Crystal record: Ta2RuAl5 (P4/mmm)

This crystal was modelled from W2RuAl5 (P4/mmm; itself made from W2CuAl5 by substitution) by replacing W by Ta.

Method
Our DFT code relaxed the cell in r2SCAN, with our DFT code's soft PAW datasets, plane waves to 500 eV, Gaussian smearing of 0.1 eV. A copy was also relaxed with PBEsol (our DFT code) and the machine-learned potential MACE-MPA-0.

Computing times, on virtual CPUs of a shared Intel Xeon (Granite Rapids) server
Method | k-points | One run
r2SCAN (our DFT code) | 10×10×5 | 73 s on 1 CPU
r2SCAN (VASP) | 10×10×5 | not given
PBEsol (our DFT code) | 10×10×5 | 32 s on 1 CPU
LAK (VASP) | 10×10×5 | not given
MACE-MPA-0 | n/a | under 1 s on 1 CPU
One run is the wall time to compute the 8-atom cell from scratch, at fixed geometry with those k-points, plus any analysis of its bands, orbitals and charges, which differs between methods.

A machine-learned potential finds that this structure, once disturbed, distorts and gains at least 14 meV per atom. The density of states is a broadened average over interpolated bands, and can be 20% or more from the value at the Fermi level itself.

Properties
Property | Method and value
Formation energy (eV/atom) | r2SCAN gives −0.259, PBEsol gives −0.211, MACE-MPA-0 gives −0.237
Volume per atom (Å³) | r2SCAN gives 15.51, PBEsol gives 15.41, MACE-MPA-0 gives 15.55
Bulk modulus (GPa) | PBEsol gives 155, MACE-MPA-0 gives 173
Density of states at E_F (states/eV per atom) | r2SCAN gives 0.49, PBEsol gives 0.53
Shear modulus (GPa) | PBEsol gives 79, MACE-MPA-0 gives 59

It has no band gap in r2SCAN, and the states at the Fermi level are mainly Ta d and Ru d.

Stability
At 0 K, PBEsol finds no imaginary vibration at the zone centre, though MACE-MPA-0 finds it unstable, with imaginary vibration at the zone centre (down to 29i cm⁻¹).

Structure
data_Ta2RuAl5
_symmetry_space_group_name_H-M 'P4/mmm'
_symmetry_Int_Tables_number 123
_cell_length_a 3.834
_cell_length_b 3.834
_cell_length_c 8.443
_cell_angle_alpha 90
_cell_angle_beta 90
_cell_angle_gamma 90
loop_
_atom_site_label
_atom_site_fract_x
_atom_site_fract_y
_atom_site_fract_z
Al1 0 0.5 0.2552
Al2 0.5 0.5 0
Ru1 0 0 0.5
Ta1 0 0 0
Ta2 0.5 0.5 0.5